Relaxed structures: SnSiO3

One point defect at a time was put into SnSiO3: Sn vacancy; O interstitial. The perfect cell has 30 atoms. Its lattice was held, and the atoms relaxed.

SnSiO3 (R-3), relaxed in r2SCAN:
{"group": "R-3", "cell": {"a": 4.699, "c": 22.362}, "sites": [["O", "18f", 0.0001, 0.6286, 0.0437], ["Si", "6c", 0, 0, 0.3333], ["Sn", "6c", 0, 0, 0.0978]]}

SnSiO3 (R-3), relaxed in PBEsol:
{"group": "R-3", "cell": {"a": 4.719, "c": 21.098}, "sites": [["O", "18f", 0.0003, 0.3733, 0.0466], ["Si", "6c", 0, 0, 0.3333], ["Sn", "6c", 0, 0, 0.1035]]}

A neutral Sn vacancy in SnSiO3 (R-3), 30-atom cell, relaxed in r2SCAN:
29
Lattice="2.3493 -1.3564 -7.4541 0 -8.1383 0 -7.048 4.0692 0" pbc="T T T"
O 0.887 -6.959 -6.473
O -1.77 -5.425 -6.472
O -3.827 -3.913 -6.505
O 0.597 -1.352 -6.503
O -3.816 1.191 -6.515
O 0.886 -3.892 -6.449
O -1.489 -2.846 -6.365
O -4.081 -1.358 -6.384
O -1.477 0.16 -6.403
Sn -4.702 2.702 -5.359
Sn 0.003 -5.435 -5.343
Sn -2.346 -1.315 -5.33
Sn -4.677 -0.015 -2.114
Sn -0.023 -0.023 -2.125
O -0.858 -6.652 -0.984
O -5.333 -4.067 -0.988
O -5.563 -1.497 -0.963
O -0.866 -1.499 -0.964
O -2.962 -0.001 -0.959
O -5.563 1.492 -0.98
O -3.255 -5.643 -0.938
O -0.534 -4.071 -0.914
O -3.264 -2.484 -0.903
Si -4.665 -5.42 -0.053
Si -2.359 -6.747 -0.042
Si -0.018 -5.404 -0.035
Si -4.676 -2.715 -0.027
Si -0.019 -2.742 -0.03
Si -2.362 -1.383 -0.013

A neutral Sn vacancy in SnSiO3 (R-3), 30-atom cell, relaxed in PBEsol:
29
Lattice="2.3593 -1.3621 -7.0326 0 -8.1728 0 -7.0778 4.0864 0" pbc="T T T"
O 0.896 -6.999 -6.054
O -3.842 -3.925 -6.076
O 0.587 -1.356 -6.087
O -3.825 1.185 -6.095
O -1.782 -5.449 -6.038
O 0.895 -3.897 -6.019
O -4.105 -1.367 -5.966
O -1.479 0.17 -5.993
O -1.496 -2.857 -5.936
Sn -4.732 2.704 -4.954
Sn 0.015 -5.464 -4.933
Sn -2.359 -1.303 -4.908
Sn -4.701 -0.018 -2.112
Sn -0.019 -0.027 -2.118
O -0.863 -6.676 -0.996
O -3.268 -5.662 -0.96
O -5.347 -4.081 -0.989
O -5.589 -1.513 -0.97
O -0.875 -1.515 -0.972
O -2.967 -0.001 -0.977
O -5.592 1.507 -0.999
O -0.536 -4.09 -0.93
O -3.279 -2.495 -0.907
Si -2.373 -6.774 -0.055
Si -4.679 -5.444 -0.059
Si -0.016 -5.425 -0.039
Si -0.018 -2.759 -0.035
Si -4.693 -2.722 -0.017
Si -2.377 -1.386 -0.013

A neutral O interstitial in SnSiO3 (R-3), 30-atom cell, relaxed in r2SCAN:
31
Lattice="2.3493 -1.3564 -7.4541 0 -8.1383 0 -7.048 4.0692 0" pbc="T T T"
Si -2.344 -4.053 -7.376
Si -4.681 -2.689 -7.396
Si -0.013 -2.72 -7.397
Si -4.688 -0.013 -7.382
Si -0.018 -0.001 -7.416
Si -2.355 1.344 -7.397
O 0.875 -6.942 -6.476
O 0.875 -3.913 -6.455
O 0.627 -1.355 -6.479
O -3.843 1.224 -6.46
O -1.752 -5.433 -6.447
O -3.846 -3.928 -6.449
O -1.473 -2.855 -6.41
O -4.083 -1.353 -6.419
O -1.481 0.149 -6.44
Sn 0.003 -5.494 -5.187
Sn -4.769 2.752 -5.15
Sn -2.287 -1.316 -5.138
O 0.026 -0.028 -3.827
Sn -4.707 0.001 -2.155
Sn -2.346 -4.062 -2.141
Sn 0.002 -0.008 -1.948
O -0.879 -6.61 -0.988
O -5.287 -4.063 -0.967
O -0.887 -1.533 -0.983
O -3.231 -5.585 -0.939
O -0.59 -4.068 -0.935
O -3.231 -2.555 -0.92
O -5.566 -1.513 -0.924
O -2.954 -0.004 -0.943
O -5.577 1.518 -0.942

A neutral O interstitial in SnSiO3 (R-3), 30-atom cell, relaxed in PBEsol:
31
Lattice="2.3593 -1.3621 -7.0326 0 -8.1728 0 -7.0778 4.0864 0" pbc="T T T"
Si -4.694 -2.69 -6.974
Si -0.02 -2.732 -6.978
Si -0.023 0.004 -7.021
Si -2.371 1.354 -6.97
Si -2.356 -4.061 -6.937
Si -4.705 -0.012 -6.942
O 0.88 -6.971 -6.078
O 0.641 -1.358 -6.102
O -1.763 -5.452 -6.009
O -3.87 -3.936 -6.022
O 0.875 -3.923 -6.012
O -1.473 -2.86 -5.973
O -4.105 -1.356 -5.981
O -1.486 0.155 -6.036
O -3.862 1.234 -6.032
Sn 0.012 -5.521 -4.788
Sn -2.261 -1.297 -4.705
Sn -4.846 2.798 -4.701
O 0.083 -0.196 -3.738
Sn -4.742 0.013 -2.16
Sn -2.349 -4.068 -2.137
Sn 0.002 -0.027 -1.858
O -0.891 -6.613 -1.023
O -3.254 -5.606 -0.958
O -5.291 -4.069 -0.959
O -0.912 -1.574 -0.983
O -2.963 -0.003 -0.97
O -5.614 1.545 -0.95
O -0.578 -4.078 -0.938
O -3.254 -2.562 -0.913
O -5.588 -1.519 -0.923
